Relaxed structures: SnO2

Films of SnO2 were cut with (0001) or (10-10) faces. Each has the bulk's composition, and bare surfaces. The in-plane lattice was held at the bulk's, and all atoms relaxed.

The (10-10) surface of SnO2 (P3121), 7.6 Å film, relaxed in PBEsol (GPAW):
15
Lattice="5.2355 0 0 0 6.2478 0 0 0 19.0586" pbc="T T F"
O 4.411 5.311 6.693
O 1.721 0.109 7.635
Sn 3.579 0.577 7.685
O 4.456 2.292 7.824
Sn 0.542 4.735 7.962
O 1.735 3.246 8.439
O 4.857 0.114 9.251
Sn 0.439 2.083 9.529
O 4.857 4.051 9.808
O 1.735 0.919 10.62
Sn 0.542 5.678 11.097
O 4.456 1.873 11.234
Sn 3.579 3.588 11.374
O 1.721 4.056 11.424
O 4.411 5.102 12.365
